Relaxed structures: SiGe

One point defect at a time was put into SiGe: Si vacancy (site 1 of 2); Ge vacancy (site 1 of 2); Ge vacancy (site 2 of 2). The perfect cell has 32 atoms. Its lattice was held, and the atoms relaxed.

A neutral Si vacancy (site 1 of 2) in SiGe (P63mc), 32-atom cell, spin-polarized, relaxed in PBEsol (GPAW):
{"group": "P3m1", "cell": {"a": 7.84, "c": 12.875}, "sites": [["Ge", "1a", 0, 0, 0.0968], ["Ge", "1a", 0, 0, 0.4367], ["Ge", "1b", "1/3", "2/3", 0.1648], ["Ge", "1c", "2/3", "1/3", 0.6591], ["Ge", "3d", 0.0073, 0.5036, 0.5999], ["Ge", "3d", 0.1463, 0.2926, 0.6543], ["Ge", "3d", 0.3315, 0.1657, 0.1686], ["Ge", "3d", 0.5006, 0.0011, 0.0951], ["Si", "1a", 0, 0, 0.9102], ["Si", "1b", "1/3", "2/3", 0.3537], ["Si", "1c", "2/3", "1/3", 0.8482], ["Si", "3d", 0.0003, 0.5001, 0.9058], ["Si", "3d", 0.1652, 0.3303, 0.8466], ["Si", "3d", 0.3316, 0.1658, 0.3593], ["Si", "3d", 0.5002, 0.0005, 0.4127]]}

A neutral Ge vacancy (site 1 of 2) in SiGe (P63mc), 32-atom cell, spin-polarized, relaxed in PBEsol (GPAW):
{"group": "P3m1", "cell": {"a": 7.84, "c": 12.875}, "sites": [["Ge", "1a", 0, 0, 0.0908], ["Ge", "1b", "1/3", "2/3", 0.1594], ["Ge", "1c", "2/3", "1/3", 0.6532], ["Ge", "3d", 0.0082, 0.5041, 0.5952], ["Ge", "3d", 0.1442, 0.2885, 0.6478], ["Ge", "3d", 0.3314, 0.1657, 0.1626], ["Ge", "3d", 0.5004, 0.0008, 0.0891], ["Si", "1a", 0, 0, 0.4214], ["Si", "1a", 0, 0, 0.9043], ["Si", "1b", "1/3", "2/3", 0.3482], ["Si", "1c", "2/3", "1/3", 0.8424], ["Si", "3d", 0.0002, 0.5001, 0.4079], ["Si", "3d", 0.0003, 0.5002, 0.8997], ["Si", "3d", 0.1649, 0.3299, 0.8403], ["Si", "3d", 0.3296, 0.1648, 0.3538]]}

A neutral Ge vacancy (site 2 of 2) in SiGe (P63mc), 32-atom cell, relaxed in PBEsol (GPAW):
{"group": "P3m1", "cell": {"a": 7.84, "c": 12.875}, "sites": [["Ge", "1b", "1/3", "2/3", 0.0888], ["Ge", "1b", "1/3", "2/3", 0.5934], ["Ge", "1c", "2/3", "1/3", 0.1623], ["Ge", "3d", 0.1663, 0.3327, 0.1588], ["Ge", "3d", 0.2823, 0.1412, 0.6013], ["Ge", "3d", 0.3328, 0.1664, 0.0877], ["Ge", "3d", 0.5043, 0.0086, 0.6513], ["Si", "1a", 0, 0, 0.8448], ["Si", "1b", "1/3", "2/3", 0.4053], ["Si", "1b", "1/3", "2/3", 0.9017], ["Si", "1c", "2/3", "1/3", 0.3552], ["Si", "3d", 0.0022, 0.5011, 0.8406], ["Si", "3d", 0.166, 0.332, 0.3477], ["Si", "3d", 0.329, 0.1645, 0.4111], ["Si", "3d", 0.335, 0.1675, 0.8983]]}
